Relaxed structures from a DFT study of Ta on Al's site in Al2O3 (R-3c)

They can include metastable forms and reference structures, such as a clean host or a free molecule. Learned potentials proposed many of the starting structures, and made any amorphous part.

A periodic cell (Al31O48Ta, charge +1, net moment 1 μB), relaxed in HSE06:
80
Lattice="-4.7595 -8.2436 0 -9.5189 0 0 -4.7595 -2.7479 -8.6638" pbc="T T T"
Al -9.521 -8.197 -8.451
Al -7.178 -4.18 -8.474
Al -11.844 -4.133 -8.459
Al -14.277 -8.248 -8.425
O -13.364 -9.614 -7.576
O -8.519 -9.508 -7.624
O -11.163 -8.376 -7.569
O -15.903 -8.334 -7.579
O -13.538 -6.794 -7.579
O -8.781 -6.742 -7.591
O -10.957 -5.506 -7.594
O -6.196 -5.487 -7.577
O -13.455 -4.364 -7.612
O -8.793 -4.237 -7.592
O -6.514 -2.653 -7.618
O -11.174 -2.629 -7.579
Ta -4.799 -2.768 -6.792
Al -11.88 -6.861 -6.744
Al -7.142 -6.862 -6.741
Al -9.518 -2.761 -6.746
Al -16.59 -9.567 -6.26
Al -9.514 -5.495 -6.259
Al -11.982 -9.558 -6.222
Al -14.262 -5.586 -6.248
O -14.984 -9.731 -5.407
O -10.306 -9.692 -5.359
O -12.645 -8.102 -5.396
O -7.87 -8.132 -5.415
O -15.21 -6.894 -5.404
O -10.441 -6.864 -5.419
O -12.617 -5.606 -5.413
O -7.865 -5.611 -5.419
O -5.473 -4.094 -5.361
O -10.246 -4.006 -5.422
O -8.051 -2.751 -5.419
O -12.803 -2.715 -5.396
Al -9.517 -8.213 -4.56
Al -11.881 -4.132 -4.562
Al -7.159 -4.139 -4.555
Al -14.283 -8.243 -4.548
Al -11.9 -6.865 -4.083
Al -7.137 -6.873 -4.087
Al -9.516 -2.748 -4.089
Al -4.769 -2.743 -4.006
O -8.789 -6.979 -3.252
O -11.167 -5.38 -3.253
O -8.597 -4.125 -3.257
O -3.829 -4.119 -3.25
O -10.979 -8.234 -3.236
O -6.214 -8.245 -3.242
O -13.551 -6.981 -3.24
O -6.416 -5.392 -3.235
O -11.166 -2.857 -3.25
O -6.416 -2.868 -3.245
O -8.791 -1.26 -3.247
O -4.031 -1.255 -3.249
Al -9.518 -5.495 -2.415
Al -4.755 -5.5 -2.415
Al -7.146 -1.374 -2.417
Al -2.375 -1.369 -2.424
Al -14.276 -8.245 -1.919
Al -9.521 -8.24 -1.927
Al -11.891 -4.123 -1.931
Al -7.138 -4.128 -1.928
O -12.627 -8.359 -1.067
O -7.87 -8.363 -1.098
O -10.238 -6.756 -1.085
O -5.489 -6.768 -1.058
O -12.818 -5.486 -1.106
O -8.066 -5.492 -1.089
O -10.245 -4.241 -1.091
O -5.486 -4.237 -1.089
O -7.855 -2.646 -1.108
O -3.112 -2.642 -1.095
O -10.433 -1.378 -1.063
O -5.674 -1.378 -1.093
Al -7.171 -6.857 -0.273
Al -11.88 -6.85 -0.268
Al -9.495 -2.784 -0.266
Al -4.762 -2.753 -0.246

A periodic cell (Al31O48Ta, net moment 2 μB), relaxed in HSE06:
80
Lattice="-4.7595 -8.2436 0 -9.5189 0 0 -4.7595 -2.7479 -8.6638" pbc="T T T"
Al -11.846 -4.13 -8.457
Al -14.273 -8.245 -8.423
Al -9.52 -8.209 -8.444
Al -7.169 -4.152 -8.442
O -8.472 -9.442 -7.652
O -13.391 -9.602 -7.574
O -11.168 -8.36 -7.577
O -15.881 -8.32 -7.576
O -13.541 -6.802 -7.576
O -8.781 -6.735 -7.592
O -10.958 -5.51 -7.593
O -6.205 -5.493 -7.576
O -13.437 -4.406 -7.638
O -8.806 -4.236 -7.588
O -11.169 -2.631 -7.583
O -6.591 -2.624 -7.631
Ta -4.753 -2.776 -6.799
Al -11.89 -6.868 -6.745
Al -7.138 -6.866 -6.743
Al -9.523 -2.751 -6.743
Al -16.625 -9.58 -6.271
Al -11.952 -9.592 -6.251
Al -9.519 -5.496 -6.263
Al -14.275 -5.549 -6.249
O -14.997 -9.73 -5.408
O -12.637 -8.121 -5.403
O -7.869 -8.128 -5.412
O -15.207 -6.889 -5.403
O -10.442 -6.867 -5.418
O -12.621 -5.61 -5.412
O -7.873 -5.616 -5.416
O -10.248 -4.011 -5.418
O -8.066 -2.751 -5.41
O -10.302 -9.694 -5.35
O -5.502 -4.116 -5.318
O -12.762 -2.71 -5.347
Al -14.281 -8.247 -4.561
Al -9.519 -8.226 -4.564
Al -11.884 -4.13 -4.56
Al -7.161 -4.14 -4.558
Al -11.9 -6.869 -4.091
Al -7.138 -6.875 -4.09
Al -9.518 -2.747 -4.093
Al -4.769 -2.758 -4.042
O -8.793 -6.98 -3.256
O -11.162 -5.381 -3.259
O -8.599 -4.13 -3.258
O -10.983 -8.234 -3.234
O -6.214 -8.247 -3.242
O -13.55 -6.983 -3.246
O -6.42 -5.403 -3.221
O -3.827 -4.117 -3.243
O -11.155 -2.855 -3.23
O -6.415 -2.87 -3.241
O -8.792 -1.26 -3.247
O -4.037 -1.261 -3.246
Al -9.518 -5.498 -2.412
Al -4.748 -5.498 -2.411
Al -7.145 -1.381 -2.415
Al -2.382 -1.366 -2.411
Al -14.275 -8.243 -1.918
Al -9.526 -8.243 -1.933
Al -11.887 -4.113 -1.933
Al -7.133 -4.135 -1.931
O -12.624 -8.358 -1.075
O -7.882 -8.36 -1.113
O -10.244 -6.755 -1.092
O -5.482 -6.764 -1.067
O -12.807 -5.475 -1.128
O -8.065 -5.499 -1.089
O -10.239 -4.238 -1.093
O -5.482 -4.235 -1.087
O -7.853 -2.655 -1.121
O -3.107 -2.635 -1.086
O -10.431 -1.369 -1.057
O -5.674 -1.381 -1.09
Al -7.164 -6.871 -0.257
Al -11.886 -6.837 -0.264
Al -9.491 -2.778 -0.257
Al -4.755 -2.753 -0.24

A periodic cell (Al31O48Ta, charge -1, net moment 3 μB), relaxed in HSE06:
80
Lattice="-4.7595 -8.2436 0 -9.5189 0 0 -4.7595 -2.7479 -8.6638" pbc="T T T"
Al -14.276 -8.245 -8.423
Al -9.524 -8.22 -8.436
Al -11.871 -4.128 -8.436
Al -7.154 -4.142 -8.436
O -13.412 -9.592 -7.575
O -8.452 -9.412 -7.65
O -15.874 -8.318 -7.576
O -11.174 -8.349 -7.585
O -13.542 -6.823 -7.576
O -8.782 -6.736 -7.592
O -10.958 -5.513 -7.591
O -6.216 -5.505 -7.584
O -13.44 -4.462 -7.649
O -8.809 -4.24 -7.591
O -11.16 -2.633 -7.585
O -6.659 -2.615 -7.65
Ta -4.754 -2.749 -6.769
Al -11.9 -6.872 -6.744
Al -7.134 -6.874 -6.744
Al -9.516 -2.746 -6.744
Al -16.639 -9.602 -6.267
Al -11.92 -9.613 -6.267
Al -14.27 -5.52 -6.267
Al -9.517 -5.497 -6.268
O -14.992 -9.728 -5.406
O -12.636 -8.126 -5.406
O -7.865 -8.125 -5.408
O -15.201 -6.884 -5.406
O -10.441 -6.86 -5.416
O -12.618 -5.616 -5.408
O -7.874 -5.617 -5.416
O -10.235 -4.017 -5.416
O -8.068 -2.753 -5.407
O -10.343 -9.644 -5.303
O -5.514 -4.14 -5.304
O -12.692 -2.71 -5.304
Al -14.276 -8.245 -4.564
Al -9.52 -8.221 -4.56
Al -11.873 -4.133 -4.56
Al -7.157 -4.139 -4.56
Al -11.903 -6.872 -4.095
Al -7.133 -6.876 -4.095
Al -9.514 -2.743 -4.095
Al -4.757 -2.749 -4.101
O -8.794 -6.975 -3.26
O -11.159 -5.382 -3.261
O -8.598 -4.132 -3.261
O -10.988 -8.22 -3.215
O -6.212 -8.247 -3.245
O -13.55 -6.983 -3.244
O -6.423 -5.409 -3.215
O -3.825 -4.115 -3.246
O -11.138 -2.861 -3.214
O -6.406 -2.873 -3.245
O -8.788 -1.259 -3.245
O -4.04 -1.258 -3.246
Al -9.517 -5.497 -2.41
Al -4.745 -5.494 -2.413
Al -7.139 -1.387 -2.414
Al -2.386 -1.368 -2.414
Al -14.276 -8.245 -1.894
Al -9.534 -8.245 -1.936
Al -11.888 -4.108 -1.936
Al -7.128 -4.137 -1.936
O -12.62 -8.361 -1.074
O -7.893 -8.357 -1.136
O -10.247 -6.753 -1.095
O -5.487 -6.755 -1.074
O -12.804 -5.474 -1.136
O -8.065 -5.502 -1.094
O -10.238 -4.239 -1.094
O -5.48 -4.234 -1.087
O -7.853 -2.663 -1.137
O -3.111 -2.635 -1.087
O -10.443 -1.378 -1.073
O -5.68 -1.381 -1.086
Al -7.171 -6.881 -0.255
Al -11.889 -6.837 -0.255
Al -9.49 -2.773 -0.255
Al -4.757 -2.749 -0.239

A periodic cell (Al31O48Ta, charge -2, net moment 2 μB), relaxed in HSE06:
80
Lattice="-4.7595 -8.2436 0 -9.5189 0 0 -4.7595 -2.7479 -8.6638" pbc="T T T"
Al -14.278 -8.244 -8.449
Al -9.531 -8.193 -8.446
Al -7.178 -4.159 -8.447
Al -11.849 -4.136 -8.447
O -13.433 -9.58 -7.595
O -8.417 -9.336 -7.589
O -15.856 -8.305 -7.595
O -11.183 -8.347 -7.594
O -13.543 -6.845 -7.595
O -8.778 -6.721 -7.612
O -10.952 -5.525 -7.613
O -6.216 -5.512 -7.595
O -13.398 -4.527 -7.592
O -8.827 -4.239 -7.612
O -11.157 -2.627 -7.596
O -6.739 -2.622 -7.593
Ta -4.758 -2.747 -6.941
Al -11.905 -6.875 -6.748
Al -7.131 -6.873 -6.748
Al -9.52 -2.739 -6.748
Al -9.519 -5.496 -6.294
Al -16.618 -9.578 -6.244
Al -11.951 -9.603 -6.244
Al -14.264 -5.549 -6.245
O -14.992 -9.732 -5.422
O -10.313 -9.673 -5.382
O -12.634 -8.12 -5.422
O -7.885 -8.103 -5.439
O -15.208 -6.882 -5.422
O -10.433 -6.861 -5.442
O -12.593 -5.608 -5.44
O -7.879 -5.606 -5.442
O -5.505 -4.097 -5.385
O -10.245 -4.023 -5.442
O -8.078 -2.778 -5.44
O -12.737 -2.72 -5.384
Al -9.527 -8.229 -4.589
Al -11.881 -4.121 -4.589
Al -7.147 -4.137 -4.589
Al -14.278 -8.243 -4.395
Al -11.908 -6.864 -4.117
Al -7.139 -6.88 -4.117
Al -9.51 -2.742 -4.116
Al -4.759 -2.748 -4.143
O -10.969 -8.226 -3.262
O -6.291 -8.248 -3.341
O -8.803 -6.971 -3.277
O -13.516 -6.913 -3.341
O -11.156 -5.376 -3.278
O -6.43 -5.386 -3.262
O -8.598 -4.138 -3.278
O -3.834 -4.117 -3.279
O -11.157 -2.874 -3.26
O -6.407 -2.863 -3.278
O -8.749 -1.324 -3.341
O -4.035 -1.262 -3.278
Al -4.747 -5.556 -2.467
Al -7.197 -1.355 -2.468
Al -2.333 -1.333 -2.468
Al -9.519 -5.496 -2.433
Al -9.527 -8.262 -1.964
Al -11.911 -4.107 -1.964
Al -7.12 -4.12 -1.964
O -7.88 -8.356 -1.139
O -12.508 -8.337 -1.123
O -10.233 -6.756 -1.113
O -5.565 -6.667 -1.124
O -12.815 -5.487 -1.139
O -8.071 -5.486 -1.112
O -10.251 -4.249 -1.113
O -5.483 -4.218 -1.108
O -7.864 -2.648 -1.14
O -3.126 -2.643 -1.107
O -10.484 -1.485 -1.121
O -5.669 -1.388 -1.107
Al -14.277 -8.244 -0.816
Al -4.76 -2.749 -0.273
Al -7.215 -6.859 -0.235
Al -11.85 -6.81 -0.234
Al -9.49 -2.821 -0.234

A periodic cell (Al31O48Ta, charge -3, net moment 1 μB), relaxed in HSE06:
80
Lattice="-4.7595 -8.2436 0 -9.5189 0 0 -4.7595 -2.7479 -8.6638" pbc="T T T"
Al -14.271 -8.302 -8.451
Al -9.531 -8.155 -8.465
Al -7.182 -4.178 -8.456
Al -12.05 -3.997 -8.198
O -6.657 -2.637 -7.66
O -13.359 -9.605 -7.604
O -8.443 -9.291 -7.61
O -11.153 -8.35 -7.598
O -15.864 -8.303 -7.609
O -13.539 -6.959 -7.584
O -8.819 -6.693 -7.608
O -6.299 -5.561 -7.604
O -10.999 -5.465 -7.582
O -8.82 -4.229 -7.607
O -10.999 -2.525 -7.622
O -13.556 -4.763 -7.451
Ta -4.611 -2.834 -6.999
Al -11.915 -6.886 -6.753
Al -7.172 -6.898 -6.76
Al -9.454 -2.724 -6.739
Al -16.588 -9.606 -6.284
Al -11.872 -9.628 -6.277
Al -9.523 -5.487 -6.292
Al -14.295 -5.623 -6.134
O -7.878 -8.122 -5.453
O -10.415 -6.867 -5.453
O -8.032 -2.785 -5.452
O -14.959 -9.728 -5.411
O -10.245 -9.717 -5.414
O -12.598 -8.157 -5.42
O -15.235 -6.927 -5.408
O -12.571 -5.636 -5.409
O -7.879 -5.611 -5.427
O -5.494 -4.11 -5.353
O -10.221 -4.018 -5.423
O -12.666 -2.727 -5.341
Al -9.509 -8.247 -4.606
Al -11.859 -4.142 -4.563
Al -7.134 -4.14 -4.567
Al -14.262 -8.269 -4.383
Al -4.741 -2.751 -4.151
Al -11.892 -6.886 -4.119
Al -7.134 -6.893 -4.113
Al -9.498 -2.739 -4.109
O -13.536 -6.879 -3.414
O -6.286 -8.258 -3.337
O -10.923 -8.243 -3.322
O -8.786 -6.967 -3.286
O -11.144 -5.388 -3.274
O -6.422 -5.391 -3.253
O -8.591 -4.129 -3.268
O -3.832 -4.117 -3.271
O -6.401 -2.855 -3.261
O -8.726 -1.336 -3.336
O -4.015 -1.269 -3.286
O -11.141 -2.878 -3.24
Al -4.741 -5.569 -2.464
Al -2.33 -1.33 -2.454
Al -9.509 -5.498 -2.429
Al -7.179 -1.319 -2.408
Al -9.528 -8.259 -1.981
Al -11.916 -4.088 -1.953
Al -7.137 -4.078 -1.943
O -12.488 -8.114 -1.388
O -7.888 -8.349 -1.156
O -10.208 -6.74 -1.129
O -5.517 -6.693 -1.099
O -8.05 -5.487 -1.126
O -12.823 -5.44 -1.139
O -10.256 -4.261 -1.117
O -5.512 -4.195 -1.091
O -7.91 -2.605 -1.098
O -3.165 -2.631 -1.113
O -10.506 -1.488 -1.102
O -5.695 -1.344 -1.135
Al -14.171 -8.295 -0.839
Al -7.181 -6.872 -0.263
Al -11.862 -6.815 -0.267
Al -4.833 -2.682 -0.271
Al -9.532 -2.865 -0.192

A periodic cell (Al31O48Ta, charge -4), relaxed in HSE06:
80
Lattice="-4.7595 -8.2436 0 -9.5189 0 0 -4.7595 -2.7479 -8.6638" pbc="T T T"
Al -14.327 -8.258 -8.442
Al -9.558 -8.248 -8.408
Al -11.904 -4.16 -8.421
O -11.349 -10.537 -7.781
O -11.264 -8.165 -7.804
Al -6.847 -4.054 -7.806
O -6.19 -5.762 -7.65
O -13.493 -9.576 -7.574
O -8.57 -9.584 -7.607
O -15.949 -8.408 -7.591
O -13.523 -6.853 -7.59
O -8.787 -6.76 -7.574
O -10.912 -5.466 -7.597
O -13.47 -4.447 -7.585
O -8.742 -4.204 -7.554
O -11.182 -2.668 -7.61
Al -11.84 -6.858 -6.772
Al -7.151 -6.96 -6.721
Al -9.573 -2.715 -6.725
Ta -5.021 -2.864 -6.438
Al -16.714 -9.663 -6.257
Al -11.942 -9.61 -6.289
Al -14.222 -5.686 -6.294
Al -9.477 -5.467 -6.252
O -10.318 -9.157 -5.777
O -15.091 -9.737 -5.394
O -12.668 -8.139 -5.41
O -7.857 -8.135 -5.407
O -15.213 -7.01 -5.427
O -10.418 -6.771 -5.398
O -12.549 -5.688 -5.442
O -7.811 -5.594 -5.436
O -10.249 -4.037 -5.402
O -12.63 -2.829 -5.395
O -8.255 -2.649 -5.384
Al -6.89 -3.878 -5.161
O -5.204 -4.573 -5.078
Al -9.511 -8.205 -4.609
Al -11.883 -4.182 -4.557
Al -14.307 -8.306 -4.55
Al -11.912 -6.899 -4.128
Al -7.119 -6.824 -4.078
Al -9.54 -2.795 -4.053
Al -4.779 -2.826 -3.988
O -11.009 -8.255 -3.252
O -8.829 -6.958 -3.31
O -11.19 -5.41 -3.252
O -4.06 -1.259 -3.268
O -6.222 -8.269 -3.217
O -13.545 -6.999 -3.249
O -8.681 -4.125 -3.198
O -3.775 -4.145 -3.185
O -11.154 -2.858 -3.18
O -6.442 -2.874 -3.195
O -8.813 -1.274 -3.22
O -6.428 -5.501 -3.099
Al -9.549 -5.491 -2.429
Al -4.761 -5.508 -2.395
Al -7.154 -1.403 -2.394
Al -2.42 -1.363 -2.259
Al -7.164 -4.152 -2.059
Al -9.55 -8.237 -1.971
Al -14.307 -8.259 -1.898
Al -11.914 -4.108 -1.906
O -7.936 -8.252 -1.219
O -12.645 -8.386 -1.077
O -10.307 -6.772 -1.119
O -5.452 -6.749 -1.099
O -12.812 -5.505 -1.081
O -8.149 -5.483 -1.139
O -10.275 -4.263 -1.08
O -5.46 -4.203 -1.125
O -7.868 -2.67 -1.098
O -3.144 -2.66 -1.125
O -5.686 -1.366 -1.087
O -10.444 -1.362 -1.003
Al -7.198 -6.8 -0.385
Al -4.706 -2.728 -0.252
Al -11.94 -6.886 -0.225
Al -9.513 -2.78 -0.245

A periodic cell (Al31O48Ta, charge +2), relaxed in DD-RSH-CAM:
80
Lattice="-4.7595 -8.2436 0 -9.5189 0 0 -4.7595 -2.7479 -8.6638" pbc="T T T"
Al -9.55 -8.179 -8.478
Al -7.178 -4.186 -8.478
Al -11.821 -4.127 -8.479
Al -14.276 -8.245 -8.427
O -13.355 -9.619 -7.58
O -8.593 -9.556 -7.6
O -15.926 -8.353 -7.58
O -11.176 -8.379 -7.574
O -13.546 -6.759 -7.58
O -8.795 -6.751 -7.593
O -10.965 -5.495 -7.593
O -6.19 -5.493 -7.575
O -13.491 -4.266 -7.6
O -8.79 -4.242 -7.593
O -6.464 -2.665 -7.602
O -11.183 -2.617 -7.575
Ta -4.756 -2.75 -6.775
Al -11.878 -6.856 -6.743
Al -7.159 -6.863 -6.743
Al -9.512 -2.772 -6.742
Al -9.517 -5.497 -6.258
Al -16.546 -9.56 -6.232
Al -12.003 -9.553 -6.231
Al -14.28 -5.623 -6.231
O -14.965 -9.733 -5.401
O -10.289 -9.73 -5.396
O -12.645 -8.1 -5.401
O -7.871 -8.143 -5.422
O -15.219 -6.906 -5.401
O -10.446 -6.871 -5.421
O -12.629 -5.602 -5.422
O -7.862 -5.616 -5.422
O -5.467 -4.052 -5.399
O -10.242 -4.007 -5.422
O -8.049 -2.75 -5.422
O -12.795 -2.712 -5.397
Al -9.512 -8.21 -4.553
Al -11.868 -4.145 -4.553
Al -7.17 -4.138 -4.553
Al -14.276 -8.245 -4.535
Al -11.899 -6.87 -4.084
Al -7.136 -6.873 -4.084
Al -9.515 -2.747 -4.084
Al -4.757 -2.747 -3.958
O -10.969 -8.244 -3.251
O -8.785 -6.984 -3.252
O -11.171 -5.384 -3.252
O -6.411 -5.381 -3.252
O -8.593 -4.12 -3.252
O -11.169 -2.864 -3.251
O -6.21 -8.247 -3.242
O -13.551 -6.984 -3.241
O -3.828 -4.125 -3.248
O -6.414 -2.866 -3.247
O -8.788 -1.257 -3.242
O -4.029 -1.254 -3.247
Al -9.517 -5.497 -2.419
Al -4.76 -5.506 -2.422
Al -7.144 -1.369 -2.422
Al -2.368 -1.372 -2.422
Al -14.276 -8.245 -1.924
Al -9.511 -8.24 -1.927
Al -11.895 -4.131 -1.927
Al -7.144 -4.12 -1.927
O -7.861 -8.367 -1.087
O -12.623 -8.35 -1.063
O -10.229 -6.757 -1.089
O -5.494 -6.764 -1.064
O -12.829 -5.497 -1.087
O -8.071 -5.484 -1.088
O -10.251 -4.253 -1.089
O -5.489 -4.231 -1.095
O -7.861 -2.631 -1.087
O -3.11 -2.645 -1.095
O -10.432 -1.38 -1.063
O -5.673 -1.376 -1.095
Al -11.858 -6.85 -0.285
Al -7.175 -6.849 -0.285
Al -9.518 -2.795 -0.285
Al -4.757 -2.75 -0.244

A periodic cell (Al31O48Ta, charge +1, net moment 1 μB), relaxed in DD-RSH-CAM:
80
Lattice="-4.7595 -8.2436 0 -9.5189 0 0 -4.7595 -2.7479 -8.6638" pbc="T T T"
Al -9.518 -8.196 -8.454
Al -7.18 -4.177 -8.475
Al -11.845 -4.136 -8.46
Al -14.276 -8.247 -8.425
O -13.363 -9.613 -7.576
O -8.517 -9.509 -7.628
O -11.163 -8.377 -7.569
O -15.903 -8.335 -7.578
O -13.539 -6.793 -7.578
O -8.782 -6.74 -7.591
O -10.955 -5.507 -7.594
O -6.195 -5.486 -7.578
O -13.458 -4.363 -7.615
O -8.794 -4.239 -7.592
O -6.508 -2.651 -7.619
O -11.175 -2.628 -7.58
Ta -4.8 -2.766 -6.79
Al -11.88 -6.861 -6.742
Al -7.142 -6.861 -6.74
Al -9.517 -2.761 -6.745
Al -16.588 -9.565 -6.263
Al -9.514 -5.495 -6.261
Al -11.986 -9.556 -6.223
Al -14.261 -5.59 -6.249
O -14.984 -9.732 -5.407
O -10.305 -9.694 -5.359
O -12.644 -8.103 -5.396
O -7.869 -8.131 -5.415
O -15.211 -6.893 -5.403
O -10.443 -6.865 -5.419
O -12.617 -5.608 -5.412
O -7.864 -5.614 -5.418
O -5.473 -4.09 -5.365
O -10.245 -4.006 -5.422
O -12.808 -2.717 -5.399
O -8.053 -2.75 -5.417
Al -9.517 -8.214 -4.558
Al -11.881 -4.133 -4.56
Al -7.159 -4.14 -4.554
Al -14.283 -8.243 -4.546
Al -11.9 -6.865 -4.084
Al -7.137 -6.872 -4.088
Al -9.517 -2.748 -4.09
Al -4.768 -2.743 -4.001
O -8.79 -6.981 -3.252
O -11.168 -5.378 -3.252
O -8.595 -4.125 -3.258
O -11.167 -2.858 -3.25
O -10.978 -8.234 -3.236
O -6.212 -8.245 -3.243
O -13.552 -6.982 -3.24
O -6.416 -5.39 -3.236
O -3.827 -4.117 -3.249
O -6.416 -2.87 -3.245
O -8.792 -1.258 -3.247
O -4.034 -1.253 -3.247
Al -9.517 -5.495 -2.413
Al -4.754 -5.499 -2.414
Al -7.146 -1.375 -2.415
Al -2.376 -1.368 -2.423
Al -14.276 -8.245 -1.923
Al -9.523 -8.24 -1.928
Al -11.89 -4.122 -1.931
Al -7.138 -4.129 -1.929
O -12.627 -8.362 -1.067
O -7.871 -8.365 -1.099
O -10.238 -6.754 -1.085
O -5.488 -6.767 -1.059
O -12.819 -5.485 -1.108
O -8.067 -5.495 -1.088
O -10.243 -4.242 -1.091
O -5.485 -4.239 -1.088
O -7.854 -2.647 -1.11
O -3.11 -2.639 -1.093
O -10.434 -1.378 -1.063
O -5.678 -1.378 -1.09
Al -7.171 -6.859 -0.271
Al -11.881 -6.849 -0.267
Al -9.494 -2.785 -0.266
Al -4.762 -2.753 -0.243

A periodic cell (Al31O48Ta, net moment 2 μB), relaxed in DD-RSH-CAM:
80
Lattice="-4.7595 -8.2436 0 -9.5189 0 0 -4.7595 -2.7479 -8.6638" pbc="T T T"
Al -11.847 -4.135 -8.456
Al -14.274 -8.244 -8.421
Al -9.518 -8.207 -8.446
Al -7.171 -4.15 -8.444
O -8.47 -9.443 -7.659
O -13.393 -9.6 -7.573
O -11.168 -8.362 -7.577
O -15.882 -8.322 -7.575
O -13.541 -6.802 -7.575
O -8.781 -6.734 -7.591
O -10.955 -5.512 -7.592
O -6.203 -5.493 -7.576
O -13.439 -4.41 -7.645
O -8.807 -4.238 -7.587
O -11.172 -2.63 -7.582
O -6.599 -2.621 -7.638
Ta -4.755 -2.768 -6.801
Al -11.89 -6.869 -6.744
Al -7.137 -6.865 -6.743
Al -9.524 -2.751 -6.742
Al -16.623 -9.58 -6.27
Al -11.954 -9.593 -6.253
Al -14.273 -5.55 -6.251
Al -9.518 -5.496 -6.263
O -14.996 -9.732 -5.407
O -12.636 -8.121 -5.403
O -7.867 -8.126 -5.412
O -15.208 -6.887 -5.403
O -10.444 -6.867 -5.417
O -12.62 -5.614 -5.412
O -7.87 -5.617 -5.416
O -10.246 -4.01 -5.418
O -8.069 -2.751 -5.41
O -10.303 -9.694 -5.345
O -5.5 -4.106 -5.324
O -12.764 -2.715 -5.346
Al -14.281 -8.247 -4.561
Al -9.52 -8.227 -4.562
Al -11.882 -4.131 -4.559
Al -7.159 -4.139 -4.558
Al -11.9 -6.869 -4.092
Al -7.138 -6.874 -4.091
Al -9.518 -2.747 -4.093
Al -4.767 -2.755 -4.034
O -8.795 -6.982 -3.256
O -11.163 -5.378 -3.26
O -8.595 -4.13 -3.259
O -10.982 -8.234 -3.232
O -6.212 -8.247 -3.244
O -13.551 -6.985 -3.247
O -6.419 -5.4 -3.222
O -3.824 -4.117 -3.242
O -11.155 -2.857 -3.229
O -6.414 -2.872 -3.24
O -8.793 -1.258 -3.248
O -4.039 -1.257 -3.243
Al -9.517 -5.497 -2.411
Al -4.746 -5.499 -2.41
Al -7.146 -1.383 -2.414
Al -2.382 -1.365 -2.41
Al -14.275 -8.244 -1.923
Al -9.528 -8.243 -1.933
Al -11.886 -4.112 -1.933
Al -7.132 -4.137 -1.931
O -12.626 -8.362 -1.074
O -7.884 -8.362 -1.116
O -10.244 -6.752 -1.092
O -5.48 -6.765 -1.066
O -12.808 -5.473 -1.129
O -8.066 -5.501 -1.088
O -10.236 -4.239 -1.092
O -5.479 -4.238 -1.086
O -7.851 -2.657 -1.123
O -3.106 -2.632 -1.085
O -10.433 -1.367 -1.059
O -5.679 -1.381 -1.087
Al -7.166 -6.873 -0.256
Al -11.886 -6.837 -0.264
Al -9.49 -2.777 -0.255
Al -4.755 -2.753 -0.238

A periodic cell (Al31O48Ta, charge -1, net moment 3 μB), relaxed in DD-RSH-CAM:
80
Lattice="-4.7595 -8.2436 0 -9.5189 0 0 -4.7595 -2.7479 -8.6638" pbc="T T T"
Al -14.276 -8.245 -8.42
Al -9.521 -8.219 -8.438
Al -11.872 -4.132 -8.438
Al -7.157 -4.139 -8.438
O -8.446 -9.41 -7.657
O -13.44 -4.467 -7.657
O -6.663 -2.611 -7.657
O -13.413 -9.591 -7.575
O -11.172 -8.352 -7.583
O -15.873 -8.318 -7.575
O -13.543 -6.823 -7.575
O -8.783 -6.733 -7.591
O -10.955 -5.514 -7.591
O -6.214 -5.503 -7.583
O -8.811 -4.241 -7.591
O -11.163 -2.632 -7.584
Ta -4.754 -2.749 -6.766
Al -11.899 -6.873 -6.744
Al -7.133 -6.873 -6.744
Al -9.517 -2.745 -6.744
Al -16.639 -9.601 -6.267
Al -11.921 -9.613 -6.267
Al -14.269 -5.521 -6.267
Al -9.517 -5.497 -6.268
O -14.991 -9.73 -5.405
O -12.635 -8.124 -5.405
O -7.865 -8.123 -5.408
O -15.203 -6.884 -5.405
O -10.443 -6.861 -5.416
O -12.616 -5.618 -5.408
O -7.872 -5.619 -5.416
O -10.235 -4.015 -5.416
O -8.07 -2.754 -5.408
O -10.342 -9.646 -5.3
O -5.513 -4.138 -5.301
O -12.695 -2.71 -5.301
Al -14.276 -8.245 -4.564
Al -9.523 -8.222 -4.559
Al -11.873 -4.131 -4.559
Al -7.155 -4.14 -4.559
Al -11.903 -6.871 -4.096
Al -7.134 -6.876 -4.096
Al -9.513 -2.744 -4.096
Al -4.757 -2.749 -4.094
O -8.796 -6.977 -3.261
O -11.159 -5.379 -3.262
O -8.594 -4.134 -3.262
O -10.987 -8.22 -3.214
O -6.21 -8.247 -3.246
O -13.551 -6.984 -3.246
O -6.423 -5.408 -3.214
O -3.821 -4.115 -3.244
O -11.139 -2.861 -3.213
O -6.407 -2.876 -3.243
O -8.789 -1.257 -3.246
O -4.042 -1.255 -3.244
Al -9.517 -5.497 -2.409
Al -4.743 -5.494 -2.413
Al -7.141 -1.389 -2.413
Al -2.387 -1.366 -2.413
Al -14.276 -8.245 -1.899
Al -9.536 -8.245 -1.937
Al -11.887 -4.107 -1.937
Al -7.127 -4.139 -1.937
O -12.621 -8.364 -1.074
O -7.895 -8.358 -1.139
O -10.248 -6.751 -1.094
O -5.483 -6.755 -1.074
O -12.804 -5.471 -1.139
O -8.067 -5.503 -1.094
O -10.235 -4.24 -1.094
O -5.477 -4.237 -1.085
O -7.851 -2.665 -1.139
O -3.11 -2.632 -1.086
O -10.446 -1.375 -1.073
O -5.684 -1.382 -1.085
Al -7.172 -6.883 -0.255
Al -11.89 -6.835 -0.255
Al -9.488 -2.773 -0.254
Al -4.757 -2.749 -0.237
